K2NiF2Br2 (C2/m)

This crystal was derived from K2CoF2Br2 (C2/m) by replacing Co by Ni.

How was it computed?
The geometry is from HSE06 (our DFT code, 420 eV cutoff) under symmetry constraints. Single-point runs followed with G0W0@r2SCAN (VASP). Values from r2SCAN (our DFT code) follow a separate relaxation.

Computing times, on virtual CPUs of a shared AMD EPYC server
Method | k-points | One run
HSE06 (our DFT code) | 4×4×4 | 2 min on 2 CPUs
r2SCAN (our DFT code) | 7×7×7 | 2.4 min on 1 CPU
r2SCAN+rVV10 (our DFT code) | 7×7×7 | 51 s on 2 CPUs
HISS (our DFT code) | 4×4×4 | 70 s on 2 CPUs
G0W0@r2SCAN (VASP) | 4×4×4 | not given
PBEsol+DMFT (w2dynamics) | 10×10×10 | not given
One run is the wall time to compute the 7-atom cell from scratch, at fixed geometry with those k-points, plus any analysis of its bands, orbitals and charges, which differs between methods. Semilocal runs correct the energies, forces and stresses of HSE06 (our DFT code) and HISS (our DFT code) for a coarse k-mesh, and a single run's time leaves them out. DMFT's k-points and times are for primitive cells, which can have fewer atoms, and one run covers its bands and all the iterations of its loop.

The G0W0@r2SCAN gap is rough, as its basis and k-mesh aren't fully converged. The formation energy's elemental references include the Br2 molecule. The HSE06 k-mesh is coarse, which can put its gap about 0.05 eV off. Bulk K2NiF2Br2 was computed with parallel spins. At its relaxed geometry under PBEsol, the lower of two antiparallel starts ends within 15 meV per magnetic atom, so the true order is left open.

Where are the atoms?
The crystal is monoclinic, C2/m (No. 12), with a = 12.799 Å, b = 3.938 Å, c = 7.409 Å, β = 120.8°. Its sites are F 4i (0.1670, 0, 0.070); K 4i (0.1899, 0, 0.736); Ni 2a (0, 0, 0); Br 4i (0.5472, 0, 0.277).

What does the calculation predict?
Band gap (eV): HSE06 gives 4.06, G0W0@r2SCAN gives 5.22, r2SCAN gives 2.30
Formation energy (eV/atom): HSE06 gives −2.122, r2SCAN gives −2.115
Spin moment per atom (μB): HSE06 gives 0.29, r2SCAN gives 0.29
Volume per atom (Å³): HSE06 gives 22.91, r2SCAN gives 22.17
Highest TO phonon at Γ (cm⁻¹): HSE06 gives 460, r2SCAN gives 468

The machine-learned potential MACE-MPA-0 disagrees on the volume per atom, giving 24.84 Å³. PBEsol in our DFT code disagrees on the band gap, giving 0.73 eV. Dynamical mean-field theory (PBEsol+DMFT in w2dynamics; U = 8.9 eV and J = 0.93 eV on Ni d; a static U of 3 eV on Br p and 12 eV on F p) describes the paramagnet at 600 K. Such results depend on U and J, and a gap is typically 0.6 eV off. The paramagnet is an insulator, whose states are 45% Ni d just below the gap and 84% just above. It has a gap of about 5.0 eV and unscreened d moments of up to 1.9 μB.

What is known of its stability?
At 0 K, HSE06 finds no imaginary vibration at the zone centre.